Relaxed structures: WNi7

A uniaxial stress strained WNi7 along [111]. Positive strain is tensile. The atoms and the rest of the lattice relaxed, so that the only stress is the imposed one.

WNi7 (Fm-3m), spin-polarized, relaxed in PBEsol (VASP):
{"group": "Fm-3m", "cell": {"a": 7.057}, "sites": [["Ni", "4b", 0, 0, 0.5], ["Ni", "24d", 0, 0.25, 0.25], ["W", "4a", 0, 0, 0]]}

WNi7 (Fm-3m), +0.8% uniaxial strain along [111], spin-polarized, relaxed in PBEsol (VASP):
{"group": "R-3m", "cell": {"a": 4.981, "c": 12.322}, "sites": [["Ni", "3b", 0, 0, 0.5], ["Ni", "9d", 0, 0.5, 0.5], ["Ni", "9e", 0, 0.5, 0], ["W", "3a", 0, 0, 0]]}

WNi7 (Fm-3m), +1.6% uniaxial strain along [111], spin-polarized, relaxed in PBEsol (VASP):
{"group": "R-3m", "cell": {"a": 4.971, "c": 12.42}, "sites": [["Ni", "3b", 0, 0, 0.5], ["Ni", "9d", 0, 0.5, 0.5], ["Ni", "9e", 0, 0.5, 0], ["W", "3a", 0, 0, 0]]}

WNi7 (Fm-3m), +2.4% uniaxial strain along [111], spin-polarized, relaxed in PBEsol (VASP):
{"group": "R-3m", "cell": {"a": 4.963, "c": 12.517}, "sites": [["Ni", "3b", 0, 0, 0.5], ["Ni", "9d", 0, 0.5, 0.5], ["Ni", "9e", 0, 0.5, 0], ["W", "3a", 0, 0, 0]]}

WNi7 (Fm-3m), +2.4% uniaxial strain along [111], other dimensions held, spin-polarized, relaxed in PBEsol (VASP):
{"group": "R-3m", "cell": {"a": 4.99, "c": 12.517}, "sites": [["Ni", "3b", 0, 0, 0.5], ["Ni", "9d", 0, 0.5, 0.5], ["Ni", "9e", 0, 0.5, 0], ["W", "3a", 0, 0, 0]]}
